Relaxed structures: Mg2ScSn

In Mg2ScSn, every Mg atom was replaced by Al, Zn or Ag. Each began in the structure of Mg2ScSn, and the atoms and the lattice relaxed within its symmetry.

Mg2ScSn (P4/mmm), relaxed in SOGGA (VASP):
{"group": "P4/mmm", "cell": {"a": 4.316, "c": 4.541}, "sites": [["Mg", "2e", 0, 0.5, 0.5], ["Sc", "1a", 0, 0, 0], ["Sn", "1c", 0.5, 0.5, 0]]}

Mg2ScSn (P4/mmm), relaxed in LDA (VASP):
{"group": "P4/mmm", "cell": {"a": 4.271, "c": 4.491}, "sites": [["Mg", "2e", 0, 0.5, 0.5], ["Sc", "1a", 0, 0, 0], ["Sn", "1c", 0.5, 0.5, 0]]}

Mg2ScSn (P4/mmm), relaxed in rSCAN (VASP):
{"group": "P4/mmm", "cell": {"a": 4.35, "c": 4.56}, "sites": [["Mg", "2e", 0, 0.5, 0.5], ["Sc", "1a", 0, 0, 0], ["Sn", "1c", 0.5, 0.5, 0]]}

Al2ScSn (P4/mmm), relaxed in PBEsol (our DFT code):
{"group": "P4/mmm", "cell": {"a": 4.229, "c": 4.227}, "sites": [["Al", "2e", 0, 0.5, 0.5], ["Sc", "1a", 0, 0, 0], ["Sn", "1c", 0.5, 0.5, 0]]}

Al2ScSn (P4/mmm), relaxed in SOGGA (VASP):
{"group": "P4/mmm", "cell": {"a": 4.219, "c": 4.213}, "sites": [["Al", "2e", 0, 0.5, 0.5], ["Sc", "1a", 0, 0, 0], ["Sn", "1c", 0.5, 0.5, 0]]}

Al2ScSn (P4/mmm), relaxed in LDA (VASP):
{"group": "P4/mmm", "cell": {"a": 4.195, "c": 4.181}, "sites": [["Al", "2e", 0, 0.5, 0.5], ["Sc", "1a", 0, 0, 0], ["Sn", "1c", 0.5, 0.5, 0]]}

Al2ScSn (P4/mmm), relaxed in rSCAN (VASP):
{"group": "P4/mmm", "cell": {"a": 4.255, "c": 4.237}, "sites": [["Al", "2e", 0, 0.5, 0.5], ["Sc", "1a", 0, 0, 0], ["Sn", "1c", 0.5, 0.5, 0]]}

Zn2ScSn (P4/mmm), relaxed in PBEsol (our DFT code):
{"group": "P4/mmm", "cell": {"a": 4.118, "c": 4.2}, "sites": [["Sc", "1a", 0, 0, 0], ["Sn", "1c", 0.5, 0.5, 0], ["Zn", "2e", 0, 0.5, 0.5]]}

Zn2ScSn (P4/mmm), relaxed in SOGGA (VASP):
{"group": "P4/mmm", "cell": {"a": 4.108, "c": 4.176}, "sites": [["Sc", "1a", 0, 0, 0], ["Sn", "1c", 0.5, 0.5, 0], ["Zn", "2e", 0, 0.5, 0.5]]}

Zn2ScSn (P4/mmm), relaxed in LDA (VASP):
{"group": "P4/mmm", "cell": {"a": 4.073, "c": 4.147}, "sites": [["Sc", "1a", 0, 0, 0], ["Sn", "1c", 0.5, 0.5, 0], ["Zn", "2e", 0, 0.5, 0.5]]}

Zn2ScSn (P4/mmm), relaxed in rSCAN (VASP):
{"group": "P4/mmm", "cell": {"a": 4.153, "c": 4.243}, "sites": [["Sc", "1a", 0, 0, 0], ["Sn", "1c", 0.5, 0.5, 0], ["Zn", "2e", 0, 0.5, 0.5]]}

Ag2ScSn (P4/mmm), relaxed in PBEsol (our DFT code):
{"group": "P4/mmm", "cell": {"a": 4.212, "c": 4.333}, "sites": [["Ag", "2e", 0, 0.5, 0.5], ["Sc", "1a", 0, 0, 0], ["Sn", "1c", 0.5, 0.5, 0]]}

Ag2ScSn (P4/mmm), relaxed in SOGGA (VASP):
{"group": "P4/mmm", "cell": {"a": 4.203, "c": 4.304}, "sites": [["Ag", "2e", 0, 0.5, 0.5], ["Sc", "1a", 0, 0, 0], ["Sn", "1c", 0.5, 0.5, 0]]}

Ag2ScSn (P4/mmm), relaxed in LDA (VASP):
{"group": "P4/mmm", "cell": {"a": 4.166, "c": 4.281}, "sites": [["Ag", "2e", 0, 0.5, 0.5], ["Sc", "1a", 0, 0, 0], ["Sn", "1c", 0.5, 0.5, 0]]}

Ag2ScSn (P4/mmm), relaxed in rSCAN (VASP):
{"group": "P4/mmm", "cell": {"a": 4.228, "c": 4.454}, "sites": [["Ag", "2e", 0, 0.5, 0.5], ["Sc", "1a", 0, 0, 0], ["Sn", "1c", 0.5, 0.5, 0]]}

Al2ScSn (P4/mmm), held on the lattice of Mg2ScSn, relaxed in r2SCAN (our DFT code):
{"group": "P4/mmm", "cell": {"a": 4.356, "c": 4.569}, "sites": [["Al", "2e", 0, 0.5, 0.5], ["Sc", "1a", 0, 0, 0], ["Sn", "1c", 0.5, 0.5, 0]]}

Al2ScSn (P4/mmm), held on the lattice of Mg2ScSn, relaxed in PBEsol (our DFT code):
{"group": "P4/mmm", "cell": {"a": 4.321, "c": 4.55}, "sites": [["Al", "2e", 0, 0.5, 0.5], ["Sc", "1a", 0, 0, 0], ["Sn", "1c", 0.5, 0.5, 0]]}

Al2ScSn (P4/mmm), held on the lattice of Mg2ScSn, relaxed in SOGGA (VASP):
{"group": "P4/mmm", "cell": {"a": 4.316, "c": 4.541}, "sites": [["Al", "2e", 0, 0.5, 0.5], ["Sc", "1a", 0, 0, 0], ["Sn", "1c", 0.5, 0.5, 0]]}

Al2ScSn (P4/mmm), held on the lattice of Mg2ScSn, relaxed in LDA (VASP):
{"group": "P4/mmm", "cell": {"a": 4.271, "c": 4.491}, "sites": [["Al", "2e", 0, 0.5, 0.5], ["Sc", "1a", 0, 0, 0], ["Sn", "1c", 0.5, 0.5, 0]]}

Al2ScSn (P4/mmm), held on the lattice of Mg2ScSn, relaxed in rSCAN (VASP):
{"group": "P4/mmm", "cell": {"a": 4.35, "c": 4.56}, "sites": [["Al", "2e", 0, 0.5, 0.5], ["Sc", "1a", 0, 0, 0], ["Sn", "1c", 0.5, 0.5, 0]]}
